Orthorhombic TaTi2Ni6Al3 from first principles

TaTi2Ni6Al3 was built from TiCo2Al (Fm-3m) by replacing Co by Ni, then replacing 33.3% of the Ti by Ta in an ordered pattern.

Method
Our DFT code relaxed the cell in r2SCAN, with our DFT code's soft PAW datasets, plane waves to 500 eV, Gaussian smearing of 0.1 eV. A copy was also relaxed with the hybrid HSE06 (our DFT code) and PBEsol (our DFT code).

Computing times, on virtual CPUs of a shared AMD EPYC server
Method | k-points | One run
r2SCAN (our DFT code) | 8×8×8 | 2.1 min on 1 CPU
PBEsol (our DFT code) | 8×8×8 | 78 s on 1 CPU
MS-B86bl (VASP) | 8×8×8 | not given
r2SCAN (our DFT code, second run) | 8×8×8 | 98 s on 1 CPU
HSE06 (our DFT code) | 8×8×8 | 73 s on 16 CPUs
One run is the wall time to compute the 12-atom cell from scratch, at fixed geometry with those k-points, plus any analysis of its bands, orbitals and charges, which differs between methods.

The properties listed below are for a state with no moment on Ni. HSE06 tends to make a metal's bands too wide and its moments too large, so a GGA is often nearer to measurement. The density of states is a broadened average over interpolated bands, and can be 20% or more from the value at the Fermi level itself.

Structure
The crystal is orthorhombic (Immm). Its primitive cell in POSCAR format:
TaTi2Ni6Al3
1.0
0 -2.9404 2.9404
-5.8789 0 0
-2.9395 -2.9401 -5.8805
Al Ta Ti Ni
3 1 2 6
Direct
0.6678 0.8322 0.3356
0 0.5 0
0.3322 0.1678 0.6644
0 0 0
0.333 0.667 0.6661
0.667 0.333 0.3339
0.833 0.9165 0.6661
0.167 0.5826 0.3339
0.5 0.2508 0
0.5 0.7492 0
0.833 0.4174 0.6661
0.167 0.0835 0.3339

Properties
Property | r2SCAN | HSE06 | PBEsol
Formation energy (eV/atom) | −0.584 | −0.582 | −0.585
Volume per atom (Å³) | 12.71 | 12.68 | 12.59
Bulk modulus (GPa) | n/a | n/a | 188
Density of states within 0.4 eV of E_F (states/eV per atom) | 0.71 | 0.53 | 0.74
Shear modulus (GPa) | n/a | n/a | 58

It has no band gap in r2SCAN, and the states at the Fermi level are mainly Ni d and Ti d. It has none in HSE06 either. The force field EAM disagrees on the volume per atom, giving 13.89 Å³.

Stability
At 0 K, r2SCAN finds no imaginary vibration at the zone centre.